Relaxed structures: KCrS2

One point defect at a time was put into KCrS2: S vacancy; Cr vacancy; S interstitial. The perfect cell has 28 atoms. Its lattice was held, and the atoms relaxed.

KCrS2 (R-3m), spin-polarized, relaxed in PBE (VASP):
{"group": "R-3m", "cell": {"a": 3.668, "c": 21.247}, "sites": [["Cr", "3a", 0, 0, 0], ["K", "3b", 0, 0, 0.5], ["S", "6c", 0, 0, 0.2748]]}

A neutral S vacancy in KCrS2 (R-3m), 28-atom cell, spin-polarized, relaxed in PBE (VASP):
{"group": "R3", "cell": {"a": 9.704, "c": 21.247}, "sites": [["Cr", "3a", 0, 0, 0.143], ["Cr", "9b", 0.0442, 0.2378, 0.8089], ["Cr", "9b", 0.1307, 0.7175, 0.1465], ["K", "3a", 0, 0, 0.6429], ["K", "9b", 0.0551, 0.2454, 0.3097], ["K", "9b", 0.1466, 0.7172, 0.6414], ["S", "3a", 0, 0, 0.8668], ["S", "9b", 0.0466, 0.2319, 0.5319], ["S", "9b", 0.0503, 0.2395, 0.0833], ["S", "9b", 0.1401, 0.7118, 0.4169], ["S", "9b", 0.1563, 0.7267, 0.8712]]}

A neutral Cr vacancy in KCrS2 (R-3m), 28-atom cell, spin-polarized, relaxed in PBE (VASP):
{"group": "R-3", "cell": {"a": 9.704, "c": 21.247}, "sites": [["Cr", "18f", 0.0509, 0.2441, 0.6662], ["K", "3b", 0, 0, 0.5], ["K", "18f", 0.0574, 0.2326, 0.1619], ["S", "6c", 0, 0, 0.2779], ["S", "18f", 0.0443, 0.2373, 0.3924], ["S", "18f", 0.0572, 0.2711, 0.9395]]}

A neutral S interstitial in KCrS2 (R-3m), 28-atom cell, spin-polarized, relaxed in PBE (VASP):
29
Lattice="-5.5019 1.0588 7.0825 -3.6679 -4.2354 -7.0825 1.834 -5.2942 7.0825" pbc="T T T"
S -3.616 -4.201 -1.144
Cr -3.585 -6.282 0.146
Cr -9.071 -3.187 0.148
Cr -5.49 -3.244 0.093
Cr -1.769 -3.127 0.07
S -3.642 -1.958 1.157
S -5.49 -5.302 1.35
S -3.52 -8.398 1.418
S -1.781 -5.218 1.361
S -7.246 -2.162 1.383
S 0.064 -2.141 1.367
K -3.788 -3.903 3.289
K -5.653 -7.497 3.376
K -1.638 -7.535 3.539
K -0.018 -4.266 3.635
K -5.446 -1.03 3.612
K -1.779 -1.007 3.607
K -7.308 -4.301 3.696
S -2.709 -5.546 5.277
S -4.258 -6.737 5.784
S -5.467 -3.191 5.913
S -3.64 -0.053 5.941
S -7.357 -6.363 5.974
S 0.22 -6.3 5.955
S -1.667 -2.996 5.954
Cr -5.564 -5.311 7.188
Cr -1.562 -5.114 7.165
Cr -3.628 -2.142 7.161
S -3.632 -4.312 8.281
